Li2Sr6SbAsO12 (R-3)

This crystal was built from LiSr3SbO6 (R-3c) by replacing 50% of the Sb by As in an ordered pattern.

How was it computed?
The geometry is from PBEsol (VASP, 520 eV cutoff) under symmetry constraints. Single-point runs followed with the hybrid HSE06 (our DFT code) and r2SCAN (VASP). Values from the machine-learned potential MACE-MPA-0 follow a separate relaxation.

Computing times, on virtual CPUs of a shared Intel Xeon (Granite Rapids) server
Method | k-points | One run
PBEsol (VASP) | 3×3×3 | not given
r2SCAN (VASP) | 3×3×3 | not given
HSE06 (our DFT code) | 2×2×2 | 87 s on 2 CPUs
MACE-MPA-0 | n/a | 1.2 s on 1 CPU
One run is the wall time to compute the 22-atom cell from scratch, at fixed geometry with those k-points, plus any analysis of its bands, orbitals and charges, which differs between methods.

Where are the atoms?
{"space_group": "R-3 (No. 148, hexagonal axes)", "abc_angstrom": [9.63, 9.63, 11.061], "angles": [90, 90, 120], "sites": [["Li", "6c", 0, 0, 0.2407], ["O", "18f", 0.1668, 0.02, 0.1005], ["O", "18f", 0.0216, 0.178, 0.3936], ["Sr", "18f", 0.3565, 0.0045, 0.248], ["As", "3a", 0, 0, 0], ["Sb", "3b", 0, 0, 0.5]]}

Sr has 8 O at 2.43 to 2.82 Å; Li has 1 As at 2.66, 6 O at 2.17 to 2.34 and 1 Sb at 2.87 Å.

What does the calculation predict?
Band gap (eV): PBEsol gives 3.09, HSE06 gives 4.87, r2SCAN gives 3.77
Formation energy (eV/atom): PBEsol gives −2.486, MACE-MPA-0 gives −2.509
Volume per atom (Å³): PBEsol gives 13.46, MACE-MPA-0 gives 14.07
Mean static permittivity: PBEsol gives 13.8
Bulk modulus (GPa): PBEsol gives 102, MACE-MPA-0 gives 94
Harmonic-mean electron mass (m_e): PBEsol gives 0.434, r2SCAN gives 0.471
Harmonic-mean hole mass (m_e): PBEsol gives 2.06, r2SCAN gives 2.11

In PBEsol the gap is indirect; the valence edge is mainly O p; the conduction edge is mainly O p, O s and As s.

What is known of its stability?
At 0 K, PBEsol finds no imaginary vibration at the zone centre.